Relaxed structures: MoO3

In MoO3, every O atom was replaced by S or Se. Each began in the structure of MoO3, and the atoms and the lattice relaxed within its symmetry.

MoS3 (Pnma), relaxed in rVV10 (our DFT code):
{"group": "Pnma", "cell": {"a": 14.595, "b": 4.472, "c": 6.054}, "sites": [["Mo", "4c", 0.1012, 0.25, 0.1403], ["S", "4c", 0.0642, 0.75, 0.0047], ["S", "4c", 0.0935, 0.25, 0.4924], ["S", "4c", 0.2428, 0.25, 0.0478]]}

MoSe3 (Pnma), relaxed in r2SCAN+rVV10 (our DFT code):
{"group": "Pnma", "cell": {"a": 13.827, "b": 4.712, "c": 6.484}, "sites": [["Mo", "4c", 0.1051, 0.25, 0.1388], ["Se", "4c", 0.0703, 0.75, 0.0062], ["Se", "4c", 0.0965, 0.25, 0.4879], ["Se", "4c", 0.2394, 0.75, 0.5331]]}

MoSe3 (Pnma), relaxed in rVV10 (our DFT code):
{"group": "Pnma", "cell": {"a": 13.605, "b": 4.778, "c": 6.749}, "sites": [["Mo", "4c", 0.1058, 0.25, 0.1425], ["Se", "4c", 0.0735, 0.75, 0.0072], ["Se", "4c", 0.0893, 0.25, 0.483], ["Se", "4c", 0.2323, 0.75, 0.548]]}

MoSe3 (Pnma), relaxed in LDA (CP2K) (doubtful: it relaxed to a cell whose proportions differ from the given one's by over 8%):
{"group": "Pnma", "cell": {"a": 12.544, "b": 4.675, "c": 6.569}, "sites": [["Mo", "4c", 0.1099, 0.25, 0.1409], ["Se", "4c", 0.0765, 0.75, 0.0127], ["Se", "4c", 0.0926, 0.25, 0.49], ["Se", "4c", 0.2175, 0.75, 0.5309]]}
